ErFe5Al7 (Imm2)

The starting structure is Materials Project mp-1225641.

VASP relaxed the atoms and the lattice in PBE, with PBE PAW potentials (Al, Fe_pv, Er_3), a 520 eV cutoff, Gaussian smearing of 0.1 eV and 6×6×6 k-points along the computed cell's own vectors. The spins are collinear and spin–orbit coupling is left out, so no moment has an orbital part. An atom's moment is the part within a sphere round it, so the atoms' moments needn't add up to the cell's. In a test, such moments on V to Ni lay typically 0.2 to 0.4 μB from measured ordered moments. In a test, a search of spin orders like the one below ended with antiparallel spins for three in four known antiferromagnets, and with parallel ones for seven in eight ferromagnets.

Computing times, on virtual CPUs of a shared Intel Xeon server
Method | k-points | Work | Runs | Total CPU time
PBE (VASP) | 6×6×6 | 1 cell of 13 atoms, relaxed | 6 | 8.8 h
A total includes any relaxation, mostly from another method's geometry, and further runs for band edges, spin states, other properties or references, whose cells and meshes can differ.

The 4f electrons of Er are frozen in the core, as in Er³⁺, so no computed moment includes theirs. By Hund's rules the free ion has 9 μB, from spin and orbit together, and a crystal's field can lower that. The PBE formation energy is against the pure elements, each relaxed by the same method, and has no fitted corrections. In a test on known compounds, such values lay typically 0.05 eV per atom from measured enthalpies, and over 0.18 in one case of ten. It doesn't show whether the crystal is stable against other compounds.

The crystal is orthorhombic (Imm2). Its 13-atom cell in extended XYZ format, in Å:
13
Lattice="-2.5037 4.318 4.3127 2.5037 -4.318 4.3127 2.5037 4.318 -4.3127" pbc="T T T"
Al 0 0 2.93
Al 0 0 5.696
Al 0 2.953 0.072
Al 0 5.683 0.072
Al 2.504 0 1.953
Al 0 2.51 4.275
Al 2.504 1.808 -0.038
Fe 3.746 -2.158 2.169
Fe 1.261 -2.158 2.169
Fe 3.746 2.158 2.169
Fe 1.261 2.158 2.169
Fe 0 4.318 2.289
Er 0 0 8.578

Spin moments in μB, without the 4f electrons of Er, in the same order of atoms:
PBE: −0.02 −0.02 −0.02 −0.02 −0.02 −0.03 −0.03 1.68 1.68 1.68 1.68 2.20 −0.19

Property | Method and value
Net spin moment of the 13-atom cell, without the 4f electrons of Er | PBE gives 8.34 μB
Formation energy | PBE gives −0.399 eV/atom
Volume | PBE gives 14.35 Å³ per atom

In PBE the state given has parallel spins, and no gap or one of under 0.1 eV. Its spins started with sizes of 3 μB on Fe. The crystal was first relaxed from a start with parallel spins, and two other patterns of signs were then tried at that geometry. The first state is the one given. The nearest other had antiparallel spins that cancel, and lay 3 meV per atom of Fe above it. So small a difference leaves the true order open. The relaxation kept the symmetry of the atoms and their starting spins. Any distortions of under 0.02 Å were then averaged out.

The measured saturation moment per atom is 0.1 μB at 2 K (Gorbunov et al., 2014; on samples of about this composition whose sites are disordered; it includes the orbital moment).